Rb2PdAgF6 (I4/mmm)

This crystal was derived from K2PdAgF6 (Fm-3m) by replacing K by Rb.

Method
PBEsol: plane-wave DFT, gave the structure
PET-MAD-S 1.6: machine-learned potential, relaxed for itself

Computing times, on virtual CPUs of a shared Intel Xeon (Granite Rapids) server
Method | k-points | One run
PBEsol | 7×7×7 | 66 s on 1 CPU
r2SCAN | 7×7×7 | 43 s on 1 CPU
PET-MAD-S 1.6 | n/a | under 1 s on 1 CPU
One run is the wall time to compute the 10-atom cell from scratch, at fixed geometry with those k-points, plus any analysis of its bands, orbitals and charges, which differs between methods.

The density of states is a broadened average over interpolated bands, and can be 20% or more from the value at the Fermi level itself.

Structure
The crystal is tetragonal (I4/mmm). Its primitive cell in POSCAR format:
Rb2PdAgF6
1.0
-4.336 -4.3218 0
-4.336 4.3218 0
4.336 0 -4.3218
F Rb Pd Ag
6 2 1 1
Direct
0.7531 0.7531 0
0.7664 0.7664 0.5328
0.2469 0.2469 0
0.7664 0.2336 0
0.2336 0.7664 0
0.2336 0.2336 0.4672
0.75 0.25 0.5
0.25 0.75 0.5
0 0 0
0.5 0.5 0

Properties
Property | Method and value
Formation energy (eV/atom) | PBEsol gives −1.885, PET-MAD-S 1.6 gives −2.152
Volume per atom (Å³) | PBEsol gives 16.20, PET-MAD-S 1.6 gives 16.25
Bulk modulus (GPa) | PBEsol gives 53, PET-MAD-S 1.6 gives 62
Density of states at E_F (states/eV per atom) | PBEsol gives 0.35
Shear modulus (GPa) | PBEsol gives 18, PET-MAD-S 1.6 gives 20
Highest phonon at Γ (cm⁻¹) | PBEsol gives 479, PET-MAD-S 1.6 gives 463

It has no band gap in PBEsol, and the states at the Fermi level are mainly Pd d and F p.

Stability
At 0 K, PBEsol finds no imaginary vibration at the zone centre.